Relaxed structures: LaHI2

In LaHI2, every La atom was replaced by Sc, Ce or Nd. Each began in the structure of LaHI2, and the atoms and the lattice relaxed within its symmetry.

LaHI2 (R3m), relaxed in rVV10 (VASP):
{"group": "R3m", "cell": {"a": 4.249, "c": 23.341}, "sites": [["H", "3a", 0, 0, 0.6667], ["I", "3a", 0, 0, 0.2383], ["I", "3a", 0, 0, 0.4284], ["La", "3a", 0, 0, 0.9999]]}

LaHI2 (R3m), relaxed in r2SCAN+D3(BJ) (our DFT code):
{"group": "R3m", "cell": {"a": 4.218, "c": 23.464}, "sites": [["H", "3a", 0, 0, 0.6667], ["I", "3a", 0, 0, 0.2404], ["I", "3a", 0, 0, 0.4263], ["La", "3a", 0, 0, 0]]}

CeHI2 (R3m), spin-polarized, relaxed in r2SCAN+D3(BJ) (our DFT code):
{"group": "R3m", "cell": {"a": 4.152, "c": 23.45}, "sites": [["Ce", "3a", 0, 0, 0], ["H", "3a", 0, 0, 0.6667], ["I", "3a", 0, 0, 0.2407], ["I", "3a", 0, 0, 0.4259]]}

NdHI2 (R3m), held on the lattice of LaHI2, spin-polarized, relaxed in rVV10 (VASP):
{"group": "R3m", "cell": {"a": 4.249, "c": 23.339}, "sites": [["H", "3a", 0, 0, 0.3333], ["I", "3a", 0, 0, 0.5744], ["I", "3a", 0, 0, 0.7589], ["Nd", "3a", 0, 0, 0]]}

NdHI2 (R3m), held on the lattice of LaHI2, spin-polarized, relaxed in r2SCAN+D3(BJ) (our DFT code):
{"group": "R3m", "cell": {"a": 4.218, "c": 23.461}, "sites": [["H", "3a", 0, 0, 0.6661], ["I", "3a", 0, 0, 0.2436], ["I", "3a", 0, 0, 0.4236], ["Nd", "3a", 0, 0, 0]]}
